Relaxed structures: SnTe2

One point defect at a time was put into SnTe2: Te vacancy; Sn vacancy; Cu interstitial. The perfect cell has 24 atoms. Its lattice was held, and the atoms relaxed.

SnTe2 (I41/amd), relaxed in r2SCAN:
{"group": "I4_1/amd", "origin": 2, "cell": {"a": 8.299, "c": 11.737}, "sites": [["Sn", "8c", 0, 0, 0], ["Te", "16h", 0, 0.0052, 0.2524]]}

SnTe2 (started in I41/amd), relaxed in PBEsol:
{"group": "Fd-3m", "origin": 2, "cell": {"a": 11.343}, "sites": [["Sn", "16c", 0, 0, 0], ["Te", "32e", 0.0108, 0.0108, 0.7392]]}

A neutral Te vacancy in SnTe2 (I41/amd), 24-atom cell, relaxed in r2SCAN:
23
Lattice="4.1495 -5.8683 -4.1495 4.1495 5.8683 -4.1495 8.2991 0 8.2991" pbc="T T T"
Te 6.296 -1.481 -4.156
Sn 6.162 1.469 -4.215
Sn 10.162 1.449 -3.979
Te 4.207 -4.414 -2.134
Sn 4.172 -1.435 -2.098
Sn 8.265 4.131 -2.082
Te 4.172 1.522 -2.032
Te 8.218 1.307 -1.93
Te 6.258 -1.453 0.014
Te 10.295 -1.477 -0.02
Te 2.065 -1.385 0.008
Te 6.177 4.397 -0.041
Te 12.418 1.54 1.941
Te 8.289 -4.353 2.017
Te 8.242 1.426 2.033
Sn 12.475 -1.429 2.081
Sn 8.282 4.384 2.083
Te 10.342 -1.483 4.139
Te 6.225 -1.434 4.081
Sn 10.417 1.482 4.139
Te 10.416 4.447 4.127
Sn 6.466 1.486 4.364
Te 8.41 1.433 6.384

A neutral Te vacancy in SnTe2 (I41/amd), 24-atom cell, relaxed in PBEsol:
23
Lattice="4.0105 -5.6717 -4.0105 4.0105 5.6717 -4.0105 8.021 0 8.021" pbc="T T T"
Sn 5.987 1.565 -4.246
Te 6.245 -1.386 -4.135
Sn 9.92 1.367 -3.887
Te 4.177 -4.22 -2.256
Sn 4.251 -1.258 -1.99
Te 4.086 1.668 -1.976
Sn 7.994 4.092 -1.961
Te 7.864 1.253 -1.929
Te 11.976 1.435 -1.774
Te 1.987 -1.122 -0.066
Te 9.742 -1.431 0.019
Te 5.816 4.115 -0.004
Te 10.126 4.051 0.076
Te 6.284 -1.335 0.152
Te 11.889 1.564 1.656
Te 7.879 1.204 1.882
Sn 12.006 -1.424 2.011
Sn 7.916 4.145 2.054
Sn 10.012 1.396 4.005
Te 10.155 4.373 3.971
Te 9.977 -1.545 4.142
Sn 6.096 1.32 4.229
Te 8.087 1.307 6.238

A neutral Sn vacancy in SnTe2 (I41/amd), 24-atom cell, relaxed in r2SCAN:
{"group": "P2/m", "cell": {"a": 8.299, "b": 8.299, "c": 11.737, "beta": 90.0}, "sites": [["Sn", "1b", 0, 0.5, 0], ["Sn", "1c", 0, 0, 0.5], ["Sn", "1e", 0.5, 0.5, 0], ["Sn", "4o", 0.2793, 0.2542, 0.7529], ["Te", "2m", 0.0313, 0, 0.7533], ["Te", "2m", 0.3828, 0, 0.3353], ["Te", "2n", 0.0362, 0.5, 0.7296], ["Te", "2n", 0.4551, 0.5, 0.2531], ["Te", "4o", 0.256, 0.2409, 0.0049], ["Te", "4o", 0.2618, 0.2474, 0.4716]]}

A neutral Sn vacancy in SnTe2 (I41/amd), 24-atom cell, relaxed in PBEsol:
{"group": "P2/m", "cell": {"a": 8.021, "b": 8.021, "c": 11.343, "beta": 90.0}, "sites": [["Sn", "1b", 0, 0.5, 0], ["Sn", "1c", 0, 0, 0.5], ["Sn", "1e", 0.5, 0.5, 0], ["Sn", "4o", 0.2994, 0.245, 0.748], ["Te", "2m", 0.0288, 0, 0.7601], ["Te", "2m", 0.3869, 0, 0.3163], ["Te", "2n", 0.0477, 0.5, 0.7193], ["Te", "2n", 0.4239, 0.5, 0.255], ["Te", "4o", 0.2577, 0.2245, 0.0099], ["Te", "4o", 0.2693, 0.2587, 0.4711]]}

A neutral Cu interstitial in SnTe2 (I41/amd), 24-atom cell, relaxed in r2SCAN:
{"group": "P2/m", "cell": {"a": 8.299, "b": 8.299, "c": 11.737, "beta": 90.0}, "sites": [["Cu", "1a", 0, 0, 0], ["Sn", "1b", 0, 0.5, 0], ["Sn", "1c", 0, 0, 0.5], ["Sn", "1e", 0.5, 0.5, 0], ["Sn", "1g", 0.5, 0, 0.5], ["Sn", "4o", 0.25, 0.2501, 0.7486], ["Te", "2m", 0.0052, 0, 0.2409], ["Te", "2m", 0.4951, 0, 0.2474], ["Te", "2n", 0.0051, 0.5, 0.2521], ["Te", "2n", 0.4962, 0.5, 0.2534], ["Te", "4o", 0.2423, 0.2379, 0.0023], ["Te", "4o", 0.2497, 0.2555, 0.4977]]}

A neutral Cu interstitial in SnTe2 (I41/amd), 24-atom cell, relaxed in PBEsol:
{"group": "P2/m", "cell": {"a": 8.021, "b": 8.021, "c": 11.343, "beta": 90.0}, "sites": [["Cu", "1a", 0, 0, 0], ["Sn", "1b", 0, 0.5, 0], ["Sn", "1c", 0, 0, 0.5], ["Sn", "1e", 0.5, 0.5, 0], ["Sn", "1g", 0.5, 0, 0.5], ["Sn", "4o", 0.2546, 0.2515, 0.7466], ["Te", "2m", 0.0185, 0, 0.2384], ["Te", "2m", 0.4749, 0, 0.2399], ["Te", "2n", 0.0189, 0.5, 0.2604], ["Te", "2n", 0.473, 0.5, 0.2622], ["Te", "4o", 0.2482, 0.226, 0.0094], ["Te", "4o", 0.2504, 0.273, 0.487]]}
